Relaxed structures: C7H8S

Biaxial strain was applied to C7H8S in the (010) plane. Positive strain is tensile. The atoms and the rest of the lattice relaxed, so that the only stress is the imposed one.

C7H8S (P21), relaxed in r2SCAN+D4:
{"group": "P2_1", "cell": {"a": 5.523, "b": 4.835, "c": 12.494, "beta": 96.78}, "sites": [["C", "2a", 0.0003, 0.3465, 0.1987], ["C", "2a", 0.0938, 0.5563, 0.6551], ["C", "2a", 0.1102, 0.1588, 0.4086], ["C", "2a", 0.1471, 0.6492, 0.7603], ["C", "2a", 0.2026, 0.4534, 0.262], ["C", "2a", 0.2572, 0.3559, 0.3675], ["C", "2a", 0.3644, 0.6728, 0.2225], ["H", "2a", 0.0412, 0.9188, 0.8834], ["H", "2a", 0.1533, 0.0828, 0.4902], ["H", "2a", 0.2082, 0.4029, 0.6229], ["H", "2a", 0.3027, 0.5679, 0.8117], ["H", "2a", 0.3473, 0.8632, 0.2681], ["H", "2a", 0.3795, 0.5505, 0.0369], ["H", "2a", 0.416, 0.4355, 0.4176], ["H", "2a", 0.445, 0.109, 0.7629], ["S", "2a", 0.298, 0.7795, 0.0829]]}

C7H8S (P21), +1.2% biaxial strain in the (010) plane, relaxed in r2SCAN+D3(BJ):
{"group": "P2_1", "cell": {"a": 5.551, "b": 4.757, "c": 12.602, "beta": 96.8}, "sites": [["C", "2a", 0.0045, 0.3423, 0.1973], ["C", "2a", 0.0936, 0.5559, 0.6561], ["C", "2a", 0.1086, 0.162, 0.4071], ["C", "2a", 0.1438, 0.6449, 0.7613], ["C", "2a", 0.2047, 0.4532, 0.2601], ["C", "2a", 0.2565, 0.3593, 0.3656], ["C", "2a", 0.3668, 0.6736, 0.2203], ["H", "2a", 0.0348, 0.9116, 0.8847], ["H", "2a", 0.1495, 0.089, 0.4886], ["H", "2a", 0.2088, 0.4023, 0.6238], ["H", "2a", 0.2977, 0.5606, 0.8123], ["H", "2a", 0.352, 0.8677, 0.2655], ["H", "2a", 0.3819, 0.5497, 0.0362], ["H", "2a", 0.4136, 0.4422, 0.4152], ["H", "2a", 0.444, 0.1068, 0.7657], ["S", "2a", 0.2999, 0.7818, 0.0819]]}

C7H8S (P21), +1.2% biaxial strain in the (010) plane, relaxed in rVV10:
{"group": "P2_1", "cell": {"a": 5.577, "b": 4.817, "c": 12.262, "beta": 96.4}, "sites": [["C", "2a", 0.0192, 0.3475, 0.197], ["C", "2a", 0.0765, 0.552, 0.6539], ["C", "2a", 0.128, 0.1515, 0.4109], ["C", "2a", 0.1293, 0.649, 0.7612], ["C", "2a", 0.2218, 0.452, 0.2614], ["C", "2a", 0.2759, 0.3501, 0.369], ["C", "2a", 0.3844, 0.6727, 0.221], ["H", "2a", 0.0219, 0.9223, 0.887], ["H", "2a", 0.1709, 0.0718, 0.4941], ["H", "2a", 0.1915, 0.3974, 0.6211], ["H", "2a", 0.2852, 0.5696, 0.8135], ["H", "2a", 0.378, 0.8601, 0.2718], ["H", "2a", 0.3962, 0.5796, 0.0269], ["H", "2a", 0.4273, 0.1012, 0.7703], ["H", "2a", 0.435, 0.4274, 0.4201], ["S", "2a", 0.3073, 0.7988, 0.0802]]}

C7H8S (P21), +1.2% biaxial strain in the (010) plane, relaxed in r2SCAN+D4:
{"group": "P2_1", "cell": {"a": 5.574, "b": 4.772, "c": 12.646, "beta": 96.68}, "sites": [["C", "2a", 0.0021, 0.3436, 0.1979], ["C", "2a", 0.0945, 0.556, 0.6563], ["C", "2a", 0.1067, 0.1617, 0.4065], ["C", "2a", 0.1452, 0.646, 0.7609], ["C", "2a", 0.2017, 0.4536, 0.2603], ["C", "2a", 0.2536, 0.359, 0.3652], ["C", "2a", 0.3637, 0.6733, 0.2207], ["H", "2a", 0.0375, 0.9136, 0.8837], ["H", "2a", 0.1479, 0.088, 0.4876], ["H", "2a", 0.2088, 0.402, 0.6242], ["H", "2a", 0.2986, 0.5623, 0.8116], ["H", "2a", 0.3488, 0.8669, 0.2657], ["H", "2a", 0.3795, 0.5485, 0.0375], ["H", "2a", 0.4102, 0.4412, 0.4146], ["H", "2a", 0.448, 0.1064, 0.7651], ["S", "2a", 0.2986, 0.7807, 0.0827]]}

C7H8S (P21), +2.4% biaxial strain in the (010) plane, relaxed in r2SCAN+D3(BJ):
{"group": "P2_1", "cell": {"a": 5.617, "b": 4.693, "c": 12.751, "beta": 96.8}, "sites": [["C", "2a", 0.0015, 0.3419, 0.1977], ["C", "2a", 0.0987, 0.5559, 0.6569], ["C", "2a", 0.1008, 0.1638, 0.4057], ["C", "2a", 0.1467, 0.6439, 0.7611], ["C", "2a", 0.1993, 0.4541, 0.2598], ["C", "2a", 0.2485, 0.3615, 0.3644], ["C", "2a", 0.362, 0.6744, 0.2202], ["H", "2a", 0.0361, 0.9102, 0.8837], ["H", "2a", 0.1399, 0.0918, 0.4867], ["H", "2a", 0.2136, 0.4015, 0.6248], ["H", "2a", 0.2984, 0.5582, 0.8117], ["H", "2a", 0.3477, 0.8727, 0.264], ["H", "2a", 0.3802, 0.542, 0.0393], ["H", "2a", 0.4036, 0.4457, 0.4136], ["H", "2a", 0.4516, 0.1051, 0.7647], ["S", "2a", 0.3002, 0.7801, 0.0829]]}

C7H8S (P21), +2.4% biaxial strain in the (010) plane, relaxed in rVV10:
{"group": "P2_1", "cell": {"a": 5.644, "b": 4.742, "c": 12.408, "beta": 96.4}, "sites": [["C", "2a", 0.0194, 0.3462, 0.1968], ["C", "2a", 0.0774, 0.5515, 0.6546], ["C", "2a", 0.125, 0.1529, 0.4092], ["C", "2a", 0.1287, 0.6473, 0.7611], ["C", "2a", 0.2201, 0.4524, 0.2601], ["C", "2a", 0.2725, 0.352, 0.3669], ["C", "2a", 0.3826, 0.6734, 0.2194], ["H", "2a", 0.0206, 0.9199, 0.8865], ["H", "2a", 0.1669, 0.0742, 0.4917], ["H", "2a", 0.1919, 0.3963, 0.6217], ["H", "2a", 0.2828, 0.5663, 0.8126], ["H", "2a", 0.3783, 0.8647, 0.2693], ["H", "2a", 0.3953, 0.5766, 0.0278], ["H", "2a", 0.4299, 0.4307, 0.4172], ["H", "2a", 0.432, 0.0983, 0.7719], ["S", "2a", 0.3074, 0.8, 0.08]]}

C7H8S (P21), +2.4% biaxial strain in the (010) plane, relaxed in r2SCAN+D4:
{"group": "P2_1", "cell": {"a": 5.64, "b": 4.705, "c": 12.796, "beta": 96.68}, "sites": [["C", "2a", 0.0012, 0.8432, 0.8023], ["C", "2a", 0.0994, 0.5563, 0.6573], ["C", "2a", 0.0998, 0.1631, 0.4047], ["C", "2a", 0.1484, 0.6455, 0.761], ["C", "2a", 0.1966, 0.4541, 0.2593], ["C", "2a", 0.2466, 0.3605, 0.3633], ["C", "2a", 0.3588, 0.6739, 0.2197], ["H", "2a", 0.0395, 0.9123, 0.8832], ["H", "2a", 0.1399, 0.0903, 0.4851], ["H", "2a", 0.2134, 0.4018, 0.6252], ["H", "2a", 0.3002, 0.5607, 0.811], ["H", "2a", 0.3446, 0.8716, 0.2634], ["H", "2a", 0.3773, 0.542, 0.0395], ["H", "2a", 0.4017, 0.4435, 0.4119], ["H", "2a", 0.4556, 0.1045, 0.7653], ["S", "2a", 0.2979, 0.7796, 0.0829]]}

C7H8S (P21), +3.6% biaxial strain in the (010) plane, relaxed in r2SCAN+D3(BJ):
{"group": "P2_1", "cell": {"a": 5.683, "b": 4.632, "c": 12.901, "beta": 96.8}, "sites": [["C", "2a", 0.0003, 0.3406, 0.197], ["C", "2a", 0.0948, 0.1665, 0.4036], ["C", "2a", 0.1022, 0.5569, 0.6583], ["C", "2a", 0.1478, 0.643, 0.7618], ["C", "2a", 0.1959, 0.4543, 0.2584], ["C", "2a", 0.2427, 0.3636, 0.3623], ["C", "2a", 0.359, 0.6744, 0.219], ["H", "2a", 0.0355, 0.9074, 0.8838], ["H", "2a", 0.1323, 0.0963, 0.4839], ["H", "2a", 0.217, 0.4025, 0.6263], ["H", "2a", 0.2976, 0.5557, 0.8118], ["H", "2a", 0.3454, 0.8766, 0.2615], ["H", "2a", 0.3798, 0.5353, 0.0409], ["H", "2a", 0.396, 0.449, 0.4108], ["H", "2a", 0.4574, 0.1025, 0.7653], ["S", "2a", 0.301, 0.7783, 0.0828]]}

C7H8S (P21), +3.6% biaxial strain in the (010) plane, relaxed in rVV10:
{"group": "P2_1", "cell": {"a": 5.71, "b": 4.671, "c": 12.553, "beta": 96.4}, "sites": [["C", "2a", 0.0158, 0.3457, 0.1965], ["C", "2a", 0.0826, 0.5525, 0.6554], ["C", "2a", 0.1182, 0.1545, 0.4073], ["C", "2a", 0.1323, 0.6471, 0.7611], ["C", "2a", 0.215, 0.4525, 0.2588], ["C", "2a", 0.2658, 0.3531, 0.3648], ["C", "2a", 0.3778, 0.6735, 0.218], ["H", "2a", 0.0231, 0.9186, 0.8861], ["H", "2a", 0.159, 0.0767, 0.4892], ["H", "2a", 0.1972, 0.3972, 0.6224], ["H", "2a", 0.2852, 0.5653, 0.8119], ["H", "2a", 0.3744, 0.8692, 0.2665], ["H", "2a", 0.3931, 0.5703, 0.0291], ["H", "2a", 0.4221, 0.4324, 0.4141], ["H", "2a", 0.4395, 0.0954, 0.7726], ["S", "2a", 0.3063, 0.7989, 0.0796]]}

C7H8S (P21), +3.6% biaxial strain in the (010) plane, relaxed in r2SCAN+D4:
{"group": "P2_1", "cell": {"a": 5.706, "b": 4.645, "c": 12.946, "beta": 96.68}, "sites": [["C", "2a", 0.0023, 0.8419, 0.8028], ["C", "2a", 0.094, 0.1658, 0.4027], ["C", "2a", 0.1028, 0.5574, 0.6586], ["C", "2a", 0.1495, 0.6446, 0.7615], ["C", "2a", 0.1933, 0.4542, 0.258], ["C", "2a", 0.2408, 0.3626, 0.3613], ["C", "2a", 0.3559, 0.6737, 0.2186], ["H", "2a", 0.0389, 0.9095, 0.8831], ["H", "2a", 0.1323, 0.0947, 0.4826], ["H", "2a", 0.2167, 0.4028, 0.6266], ["H", "2a", 0.2994, 0.5583, 0.811], ["H", "2a", 0.3429, 0.8752, 0.2612], ["H", "2a", 0.3765, 0.5357, 0.0411], ["H", "2a", 0.3942, 0.4469, 0.4093], ["H", "2a", 0.4613, 0.1015, 0.7659], ["S", "2a", 0.2985, 0.778, 0.083]]}

C7H8S (P21), +3.6% biaxial strain in the (010) plane, other dimensions held, relaxed in r2SCAN+D3(BJ):
{"group": "P2_1", "cell": {"a": 5.683, "b": 4.825, "c": 12.901, "beta": 96.8}, "sites": [["C", "2a", 0.0049, 0.3395, 0.1964], ["C", "2a", 0.0965, 0.5622, 0.6598], ["C", "2a", 0.0971, 0.1718, 0.4031], ["C", "2a", 0.1412, 0.6452, 0.7633], ["C", "2a", 0.1973, 0.4528, 0.2589], ["C", "2a", 0.2428, 0.3653, 0.3628], ["C", "2a", 0.3585, 0.669, 0.2207], ["H", "2a", 0.0302, 0.9037, 0.8843], ["H", "2a", 0.1336, 0.1046, 0.4836], ["H", "2a", 0.2096, 0.4108, 0.6285], ["H", "2a", 0.2888, 0.5581, 0.8139], ["H", "2a", 0.3394, 0.8629, 0.2628], ["H", "2a", 0.3842, 0.534, 0.0431], ["H", "2a", 0.3935, 0.4505, 0.4122], ["H", "2a", 0.4569, 0.1046, 0.762], ["S", "2a", 0.3047, 0.7679, 0.0843]]}

C7H8S (P21), +3.6% biaxial strain in the (010) plane, other dimensions held, relaxed in rVV10:
{"group": "P2_1", "cell": {"a": 5.71, "b": 4.895, "c": 12.553, "beta": 96.4}, "sites": [["C", "2a", 0.0225, 0.3444, 0.196], ["C", "2a", 0.0731, 0.5588, 0.6568], ["C", "2a", 0.1227, 0.6497, 0.7625], ["C", "2a", 0.1247, 0.1609, 0.4068], ["C", "2a", 0.2189, 0.4508, 0.2593], ["C", "2a", 0.2694, 0.3551, 0.3652], ["C", "2a", 0.379, 0.6676, 0.22], ["H", "2a", 0.0164, 0.9143, 0.8865], ["H", "2a", 0.1652, 0.0871, 0.4889], ["H", "2a", 0.1856, 0.4072, 0.6244], ["H", "2a", 0.2735, 0.568, 0.8137], ["H", "2a", 0.3681, 0.8546, 0.2679], ["H", "2a", 0.3979, 0.5655, 0.0315], ["H", "2a", 0.4233, 0.434, 0.4153], ["H", "2a", 0.4366, 0.0991, 0.7685], ["S", "2a", 0.312, 0.7857, 0.081]]}

C7H8S (P21), +3.6% biaxial strain in the (010) plane, other dimensions held, relaxed in r2SCAN+D4:
{"group": "P2_1", "cell": {"a": 5.706, "b": 4.84, "c": 12.946, "beta": 96.68}, "sites": [["C", "2a", 0.0026, 0.3408, 0.1967], ["C", "2a", 0.0967, 0.5629, 0.66], ["C", "2a", 0.0969, 0.1712, 0.4023], ["C", "2a", 0.1424, 0.647, 0.7629], ["C", "2a", 0.1951, 0.4527, 0.2585], ["C", "2a", 0.2416, 0.3642, 0.3617], ["C", "2a", 0.3556, 0.6682, 0.2203], ["H", "2a", 0.0334, 0.9058, 0.8836], ["H", "2a", 0.1344, 0.1033, 0.4823], ["H", "2a", 0.209, 0.4116, 0.6286], ["H", "2a", 0.2902, 0.5609, 0.8129], ["H", "2a", 0.3366, 0.8615, 0.2623], ["H", "2a", 0.3805, 0.5335, 0.0433], ["H", "2a", 0.3924, 0.4482, 0.4106], ["H", "2a", 0.4605, 0.104, 0.7625], ["S", "2a", 0.3023, 0.7671, 0.0844]]}
